Relaxed structures: CaHfAg2Sn4

A uniaxial stress strained CaHfAg2Sn4 along [110]. Positive strain is tensile. The atoms and the rest of the lattice relaxed, so that the only stress is the imposed one.

CaHfAg2Sn4 (P4/mmm), -0.5% uniaxial strain along [110], relaxed in PBEsol (Quantum ESPRESSO):
{"group": "Cmmm", "cell": {"a": 6.38, "b": 6.418, "c": 8.553}, "sites": [["Ag", "2b", 0, 0.5, 0], ["Ag", "2c", 0, 0.5, 0.5], ["Ca", "2d", 0, 0, 0.5], ["Hf", "2a", 0, 0, 0], ["Sn", "8m", 0.25, 0.25, 0.2381]]}

CaHfAg2Sn4 (P4/mmm), -1% uniaxial strain along [110], relaxed in PBEsol (Quantum ESPRESSO):
{"group": "Cmmm", "cell": {"a": 6.348, "b": 6.425, "c": 8.568}, "sites": [["Ag", "2b", 0, 0.5, 0], ["Ag", "2c", 0, 0.5, 0.5], ["Ca", "2d", 0, 0, 0.5], ["Hf", "2a", 0, 0, 0], ["Sn", "8m", 0.25, 0.25, 0.2382]]}

CaHfAg2Sn4 (P4/mmm), -1.5% uniaxial strain along [110], relaxed in PBEsol (Quantum ESPRESSO):
{"group": "Cmmm", "cell": {"a": 6.316, "b": 6.431, "c": 8.583}, "sites": [["Ag", "2b", 0, 0.5, 0], ["Ag", "2c", 0, 0.5, 0.5], ["Ca", "2d", 0, 0, 0.5], ["Hf", "2a", 0, 0, 0], ["Sn", "8m", 0.25, 0.25, 0.2383]]}

CaHfAg2Sn4 (P4/mmm), -1.5% uniaxial strain along [110], other dimensions held, relaxed in PBEsol (Quantum ESPRESSO):
{"group": "Cmmm", "cell": {"a": 6.316, "b": 6.412, "c": 8.538}, "sites": [["Ag", "2b", 0, 0.5, 0], ["Ag", "2c", 0, 0.5, 0.5], ["Ca", "2d", 0, 0, 0.5], ["Hf", "2a", 0, 0, 0], ["Sn", "8m", 0.25, 0.25, 0.2388]]}
